Relaxed structures: V3S4

In V3S4, a fraction x of the V atoms was replaced by Fe. Every composition used one cell of 14 atoms with 6 of these sites, and the atoms and the lattice relaxed.

V3S4 (P63/m), relaxed in r2SCAN (VASP):
{"group": "P6_3/m", "cell": {"a": 9.088, "c": 3.235}, "sites": [["S", "2c", "1/3", "2/3", 0.25], ["S", "6h", 0.0524, 0.3463, 0.75], ["V", "6h", 0.1151, 0.6268, 0.75]]}

V3S4 (P63/m), relaxed in PBEsol (VASP):
{"group": "P6_3/m", "cell": {"a": 8.963, "c": 3.192}, "sites": [["S", "2c", "1/3", "2/3", 0.25], ["S", "6h", 0.0533, 0.3458, 0.75], ["V", "6h", 0.1189, 0.6299, 0.75]]}

V2FeS4 (Pm), relaxed in PBEsol (VASP):
{"group": "Pm", "cell": {"a": 8.592, "b": 3.202, "c": 8.923, "beta": 118.4}, "sites": [["Fe", "1a", 0.1165, 0, 0.5975], ["Fe", "1b", 0.6413, 0.5, 0.5186], ["S", "1a", 0.0453, 0, 0.3298], ["S", "1a", 0.2846, 0, 0.9716], ["S", "1a", 0.663, 0, 0.3407], ["S", "1a", 0.6691, 0, 0.7037], ["S", "1b", 0.3179, 0.5, 0.6661], ["S", "1b", 0.3612, 0.5, 0.3163], ["S", "1b", 0.7014, 0.5, 0.0378], ["S", "1b", 0.9626, 0.5, 0.6481], ["V", "1a", 0.3836, 0, 0.5078], ["V", "1a", 0.4936, 0, 0.8775], ["V", "1b", 0.4884, 0.5, 0.1218], ["V", "1b", 0.8714, 0.5, 0.3629]]}

VFe2S4 (Pm), relaxed in PBEsol (VASP):
{"group": "Pm", "cell": {"a": 8.584, "b": 3.197, "c": 8.683, "beta": 118.11}, "sites": [["Fe", "1a", 0.122, 0, 0.5667], ["Fe", "1a", 0.4216, 0, 0.543], ["Fe", "1b", 0.4792, 0.5, 0.1471], ["Fe", "1b", 0.8693, 0.5, 0.3457], ["S", "1a", 0.0121, 0, 0.2924], ["S", "1a", 0.2824, 0, 0.0057], ["S", "1a", 0.6679, 0, 0.323], ["S", "1a", 0.7028, 0, 0.7242], ["S", "1b", 0.3259, 0.5, 0.6547], ["S", "1b", 0.3615, 0.5, 0.3412], ["S", "1b", 0.6625, 0.5, 0.0263], ["S", "1b", 0.9819, 0.5, 0.6318], ["V", "1a", 0.4522, 0, 0.8817], ["V", "1b", 0.6588, 0.5, 0.5165]]}

VFe5S8 (Pm), relaxed in PBEsol (VASP):
{"group": "Pm", "cell": {"a": 8.487, "b": 3.196, "c": 8.615, "beta": 117.95}, "sites": [["Fe", "1a", 0.1171, 0, 0.5603], ["Fe", "1a", 0.4289, 0, 0.5498], ["Fe", "1b", 0.4666, 0.5, 0.1406], ["Fe", "1b", 0.6682, 0.5, 0.5369], ["Fe", "1b", 0.8738, 0.5, 0.331], ["S", "1a", 0.0179, 0, 0.2851], ["S", "1a", 0.2722, 0, 0.002], ["S", "1a", 0.6679, 0, 0.3323], ["S", "1a", 0.7074, 0, 0.7206], ["S", "1b", 0.3238, 0.5, 0.6554], ["S", "1b", 0.3753, 0.5, 0.3503], ["S", "1b", 0.6597, 0.5, 0.0327], ["S", "1b", 0.9713, 0.5, 0.6208], ["V", "1a", 0.45, 0, 0.8823]]}

Fe3S4 (P63/m), spin-polarized, relaxed in r2SCAN (VASP):
{"group": "P6_3/m", "cell": {"a": 9.086, "c": 3.478}, "sites": [["Fe", "6h", 0.1299, 0.6479, 0.75], ["S", "2c", "1/3", "2/3", 0.25], ["S", "6h", 0.0465, 0.3547, 0.75]]}

Fe3S4 (P63/m), spin-polarized, relaxed in PBEsol (VASP):
{"group": "P6_3/m", "cell": {"a": 8.438, "c": 3.353}, "sites": [["Fe", "6h", 0.1361, 0.6431, 0.75], ["S", "2c", "1/3", "2/3", 0.25], ["S", "6h", 0.0317, 0.3421, 0.75]]}
